Computed properties of Ti2WNbC4 (P4mm)

Ti2WNbC4 was built from Ti2TaNbC4 (P4mm; itself made from TaC by substitution) by replacing Ta by W.

How was it computed?
r2SCAN: meta-GGA DFT (our DFT code), gave the structure
PBEsol: plane-wave DFT (our DFT code), relaxed for itself
PET-MAD-S 1.6: machine-learned potential, relaxed for itself

Computing times, on virtual CPUs of a shared AMD EPYC server
Method | k-points | One run
r2SCAN (our DFT code) | 13×13×5 | 58 s on 1 CPU
PBEsol (our DFT code) | 13×13×5 | 30 s on 1 CPU
r2SCAN+SOC (our DFT code) | 13×13×5 | 1.7 min on 1 CPU
OFR2 (VASP) | 13×13×5 | not given
HSE06 (our DFT code) | 11×11×4 | 63 s on 4 CPUs
HISS (our DFT code) | 11×11×4 | 60 s on 4 CPUs
PET-MAD-S 1.6 | n/a | under 1 s on 1 CPU
PBEsol+DMFT (w2dynamics) | 16×16×6 | not given
One run is the wall time to compute the 8-atom cell from scratch, at fixed geometry with those k-points, plus any analysis of its bands, orbitals and charges, which differs between methods. DMFT's k-points and times are for primitive cells, which can have fewer atoms, and one run covers its bands and all the iterations of its loop.

The formation energy's elemental references include diamond-cubic C. The density of states is a broadened average over interpolated bands, and can be 20% or more from the value at the Fermi level itself.

Where are the atoms?
data_Ti2WNbC4
_symmetry_space_group_name_H-M 'P4mm'
_symmetry_Int_Tables_number 99
_cell_length_a 3.1
_cell_length_b 3.1
_cell_length_c 8.718
_cell_angle_alpha 90
_cell_angle_beta 90
_cell_angle_gamma 90
loop_
_atom_site_label
_atom_site_fract_x
_atom_site_fract_y
_atom_site_fract_z
C1 0 0 0.2472
C2 0.5 0.5 0.4992
C3 0 0 0.7547
C4 0.5 0.5 0.0001
Ti1 0 0 0.0025
Ti2 0.5 0.5 0.2424
Nb1 0 0 0.4933
W1 0.5 0.5 0.7605

What is known of its stability?
At 0 K, PBEsol finds an imaginary vibration in a supercell of 256 atoms, which may only come from too few k-points.

What does the calculation predict?
Property | r2SCAN | PBEsol | PET-MAD-S 1.6
Formation energy (eV/atom) | −0.693 | −0.632 | −0.688
Volume per atom (Å³) | 10.47 | 10.26 | 10.51
Bulk modulus (GPa) | n/a | 310 | 262
Density of states at E_F (states/eV per atom) | 0.34 | 0.35 | n/a
Shear modulus (GPa) | n/a | 211 | 167

It has no band gap in r2SCAN, and the states at the Fermi level are mainly Ti d, W d and C p. It has none in HSE06 or HISS either. Dynamical mean-field theory (PBEsol+DMFT in w2dynamics; U = 3 eV and J = 0.48 eV on Nb d; U = 3.7 eV and J = 0.57 eV on Ti d) describes the paramagnet at 600 K. Such results depend on U and J. The paramagnet is a Fermi liquid. It has a mass enhancement of 1.0 and no large unscreened d moment.